Relaxed structures: Al2SeS

One point defect at a time was put into Al2SeS: Al vacancy (next to 1 Al and 3 Se); Al interstitial. The perfect cell has 28 atoms. Its lattice was held, and the atoms relaxed.

A neutral Al vacancy (next to 1 Al and 3 Se) in Al2SeS (R3m), 28-atom cell, spin-polarized, relaxed in PBE+D3(BJ) (VASP):
{"group": "R3", "cell": {"a": 9.62, "c": 23.978}, "sites": [["Al", "3a", 0, 0, 0.848], ["Al", "9b", 0.0452, 0.2252, 0.5747], ["Al", "9b", 0.047, 0.2319, 0.4674], ["Al", "9b", 0.1427, 0.7017, 0.907], ["Al", "9b", 0.145, 0.7082, 0.7998], ["S", "3a", 0, 0, 0.0856], ["S", "9b", 0.044, 0.2185, 0.777], ["S", "9b", 0.1434, 0.7163, 0.089], ["Se", "3a", 0, 0, 0.2963], ["Se", "9b", 0.0431, 0.211, 0.9307], ["Se", "9b", 0.1421, 0.7162, 0.2956]]}

A neutral Al interstitial in Al2SeS (R3m), 28-atom cell, spin-polarized, relaxed in PBE+D3(BJ) (VASP):
29
Lattice="-1.8179 -9.4463 0 7.2718 -6.2975 0 1.8179 -5.248 7.9925" pbc="T T T"
Al 3.573 -6.263 1.334
Al 5.352 -15.732 1.429
Al 3.606 -12.642 1.396
Al 1.753 -9.364 1.429
Al 5.303 -9.399 1.396
Al -0.008 -6.193 1.396
Al 1.796 -3.135 1.427
S 1.817 -11.519 2.387
S 5.391 -11.511 2.389
S 7.17 -8.41 2.386
S -0.086 -8.303 2.388
S 3.543 -14.69 2.478
S 3.561 -8.32 2.478
S 1.798 -5.222 2.477
Se 5.547 -13.568 5.377
Se 3.531 -10.614 5.377
Se 7.097 -10.345 5.376
Se 7.21 -16.757 5.588
Se 3.546 -16.658 5.785
Se 1.684 -13.682 5.785
Se 1.854 -7.335 5.784
Al 5.392 -11.51 6.737
Al 5.412 -17.833 6.834
Al 7.176 -14.663 6.834
Al 1.769 -11.479 6.834
Al 3.849 -14.322 6.861
Al 8.598 -11.436 6.861
Al 3.723 -8.764 6.858
Al 1.755 -15.705 7.652
